WRuN (P2/m)

WRuN was built from WMoN (P2/m; itself made from Mo2N by substitution) by replacing Mo by Ru.

r2SCAN: meta-GGA DFT, gave the structure
PBEsol: plane-wave DFT, relaxed for itself

Computing times, on virtual CPUs of a shared AMD EPYC server
Method | k-points | One run
r2SCAN | 9×14×8 | 1.7 min on 1 CPU
PBEsol | 9×14×8 | 54 s on 1 CPU
r2SCAN+SOC | 9×14×8 | 2 min on 2 CPUs
HSE06 | 7×11×7 | 58 s on 4 CPUs
HISS | 7×11×7 | 58 s on 4 CPUs
One run is the wall time to compute the 6-atom cell from scratch, at fixed geometry with those k-points, plus any analysis of its bands, orbitals and charges, which differs between methods.

The plasma energy is the unscreened one, from the bands' slopes on the Fermi surface, which was sampled on a fine grid of its own, and not on the k-mesh. It is not the plasmon's energy, which is shifted by transitions between bands. Among metals that have been measured, Drude fits to optical data mostly come within 10% of such values for simple and noble metals. They are up to about 40% lower for transition metals and their compounds, and lower still for strongly correlated ones. The mean over directions is a root mean square. Spin-orbit coupling can matter with W: in tests on metals with 5d elements, it lowered the plasma energy by 5% typically and 17% at most. The product ρλ of resistivity and mean free path follows from the Fermi surface alone, which was sampled on a fine grid of its own, and not on the k-mesh. It assumes one mean free path λ for all electrons, and gives neither ρ nor λ by itself. The smaller it is, the less resistivity a thin film's or wire's surfaces add. As a guide to real films it is rough: among metals that have been measured, fits to resistivity against thickness match it for some, and are larger for most, at times tenfold. The mean over directions is a harmonic one. Spin-orbit coupling can matter with W: in tests on W and Pt, it raised ρλ by 10 to 25%.

The crystal is monoclinic (P2/m). Its primitive cell in extended XYZ format, in Å:
6
Lattice="4.9552 0 0.058 0 2.8447 0 -1.5932 0 4.8846" pbc="T T T"
N 0 0 0
N 2.478 1.422 0.029
Ru 0.047 0 3.422
Ru 3.315 0 1.521
W 2.466 1.422 3.596
W 0.896 1.422 1.347

At 0 K, PBEsol finds an imaginary vibration in a supercell of 120 atoms, which may only come from too few k-points.

Formation energy (eV/atom): r2SCAN gives −0.011, PBEsol gives −0.067
Volume per atom (Å³): r2SCAN gives 11.52, PBEsol gives 11.36
Drude plasma energy (mean over directions), in eV: r2SCAN gives 4.46, PBEsol gives 4.38
Resistivity times mean free path, ρλ (mean over directions), in 10⁻¹⁶ Ω m²: r2SCAN gives 11.3, PBEsol gives 11.4

It has no band gap in r2SCAN, and the states at the Fermi level are mainly Ru d and W d. It has none in HSE06 or HISS either.